Relaxed structures: Pb4Se3Te

In Pb4Se3Te, a fraction x of the Se atoms was replaced by S. Every composition used one cell of 16 atoms with 6 of these sites, and the atoms and the lattice relaxed.

Pb4Se3Te (Fmmm), relaxed in HSE06 (VASP):
{"group": "Fmmm", "cell": {"a": 8.843, "b": 12.516, "c": 17.73}, "sites": [["Pb", "8d", 0.25, 0, 0.25], ["Pb", "8g", 0.2356, 0, 0], ["Pb", "16m", 0, 0.2437, 0.1252], ["Se", "8e", 0.25, 0.25, 0], ["Se", "8f", 0.25, 0.25, 0.25], ["Se", "8i", 0, 0, 0.1291], ["Te", "8i", 0, 0, 0.3792]]}

Pb4Se3Te (Fmmm), relaxed in PBEsol (VASP):
{"group": "Fmmm", "cell": {"a": 8.746, "b": 12.38, "c": 17.537}, "sites": [["Pb", "8d", 0.25, 0, 0.25], ["Pb", "8g", 0.2335, 0, 0.5], ["Pb", "16m", 0, 0.2439, 0.3748], ["Se", "8e", 0.25, 0.25, 0], ["Se", "8f", 0.25, 0.25, 0.25], ["Se", "8i", 0, 0, 0.3704], ["Te", "8i", 0, 0, 0.1203]]}

Pb4Se3Te (Fmmm), relaxed in r2SCAN (VASP):
{"group": "Fmmm", "cell": {"a": 8.858, "b": 12.538, "c": 17.766}, "sites": [["Pb", "8d", 0.25, 0, 0.25], ["Pb", "8g", 0.2352, 0, 0.5], ["Pb", "16m", 0, 0.2437, 0.3748], ["Se", "8e", 0.25, 0.25, 0], ["Se", "8f", 0.25, 0.25, 0.25], ["Se", "8i", 0, 0, 0.3708], ["Te", "8i", 0, 0, 0.1208]]}

Pb8Se5STe2 (F222), relaxed in PBEsol (VASP):
{"group": "F222", "cell": {"a": 8.71, "b": 12.336, "c": 17.477}, "sites": [["Pb", "8e", 0.2329, 0, 0], ["Pb", "8i", 0.25, 0.0055, 0.25], ["Pb", "16k", 0.0038, 0.2441, 0.1272], ["S", "4c", 0.25, 0.25, 0.25], ["Se", "4d", 0.25, 0.25, 0.75], ["Se", "8g", 0, 0, 0.13], ["Se", "8h", 0.25, 0.25, 0.502], ["Te", "8g", 0, 0, 0.3798]]}

Pb8Se3S3Te2 (F222), unstable to distortion according to a learned potential, relaxed in PBEsol (VASP):
{"group": "F222", "cell": {"a": 8.651, "b": 12.25, "c": 17.342}, "sites": [["Pb", "8e", 0.2333, 0, 0.5], ["Pb", "8i", 0.25, 0.0067, 0.75], ["Pb", "16k", 0.0023, 0.2442, 0.6231], ["S", "4d", 0.25, 0.25, 0.75], ["S", "8h", 0.25, 0.25, 0.0021], ["Se", "4c", 0.25, 0.25, 0.25], ["Se", "8g", 0, 0, 0.3703], ["Te", "8g", 0, 0, 0.1201]]}

Pb8Se3S3Te2 (F222), unstable to distortion according to a learned potential, relaxed in r2SCAN (VASP):
{"group": "F222", "cell": {"a": 8.757, "b": 12.407, "c": 17.583}, "sites": [["Pb", "8e", 0.2348, 0, 0.5], ["Pb", "8i", 0.25, 0.0086, 0.75], ["Pb", "16k", 0, 0.244, 0.6231], ["S", "4d", 0.25, 0.25, 0.75], ["S", "8h", 0.25, 0.25, 0.0026], ["Se", "4c", 0.25, 0.25, 0.25], ["Se", "8g", 0, 0, 0.3707], ["Te", "8g", 0, 0, 0.1206]]}

Pb8SeS5Te2 (Fmm2), relaxed in PBEsol (VASP):
{"group": "Fmm2", "cell": {"a": 8.574, "b": 12.148, "c": 17.209}, "sites": [["Pb", "8c", 0, 0.2409, 0.1262], ["Pb", "8c", 0, 0.244, 0.8756], ["Pb", "8d", 0.228, 0, 0.0018], ["Pb", "8d", 0.2445, 0, 0.248], ["S", "4a", 0, 0, 0.1299], ["S", "8b", 0.25, 0.25, 0.249], ["S", "8b", 0.25, 0.25, 0.4997], ["Se", "4a", 0, 0, 0.8672], ["Te", "4a", 0, 0, 0.3824], ["Te", "4a", 0, 0, 0.6197]]}

Pb8SeS5Te2 (Fmm2), relaxed in r2SCAN (VASP):
{"group": "Fmm2", "cell": {"a": 8.645, "b": 12.298, "c": 17.751}, "sites": [["Pb", "8c", 0, 0.2398, 0.6363], ["Pb", "8c", 0, 0.2444, 0.3864], ["Pb", "8d", 0.23, 0, 0.5018], ["Pb", "8d", 0.2486, 0, 0.7482], ["S", "4a", 0, 0, 0.6264], ["S", "8b", 0.25, 0.25, 0.242], ["S", "8b", 0.25, 0.25, 0.4929], ["Se", "4a", 0, 0, 0.3645], ["Te", "4a", 0, 0, 0.1163], ["Te", "4a", 0, 0, 0.8775]]}

Pb4S3Te (Fmmm), relaxed in HSE06 (VASP):
{"group": "Fmmm", "cell": {"a": 8.617, "b": 12.212, "c": 17.347}, "sites": [["Pb", "8d", 0.25, 0, 0.25], ["Pb", "8g", 0.2274, 0, 0.5], ["Pb", "16m", 0, 0.24, 0.3744], ["S", "8e", 0.25, 0.25, 0], ["S", "8f", 0.25, 0.25, 0.25], ["S", "8i", 0, 0, 0.368], ["Te", "8i", 0, 0, 0.1183]]}

Pb4S3Te (Fmmm), relaxed in PBEsol (VASP):
{"group": "Fmmm", "cell": {"a": 8.517, "b": 12.081, "c": 17.161}, "sites": [["Pb", "8d", 0.25, 0, 0.25], ["Pb", "8g", 0.2241, 0, 0.5], ["Pb", "16m", 0, 0.2402, 0.3744], ["S", "8e", 0.25, 0.25, 0], ["S", "8f", 0.25, 0.25, 0.25], ["S", "8i", 0, 0, 0.3673], ["Te", "8i", 0, 0, 0.1175]]}

Pb4S3Te (Fmmm), relaxed in r2SCAN (VASP):
{"group": "Fmmm", "cell": {"a": 8.628, "b": 12.233, "c": 17.389}, "sites": [["Pb", "8d", 0.25, 0, 0.25], ["Pb", "8g", 0.2268, 0, 0.5], ["Pb", "16m", 0, 0.2399, 0.3744], ["S", "8e", 0.25, 0.25, 0], ["S", "8f", 0.25, 0.25, 0.25], ["S", "8i", 0, 0, 0.3678], ["Te", "8i", 0, 0, 0.1183]]}
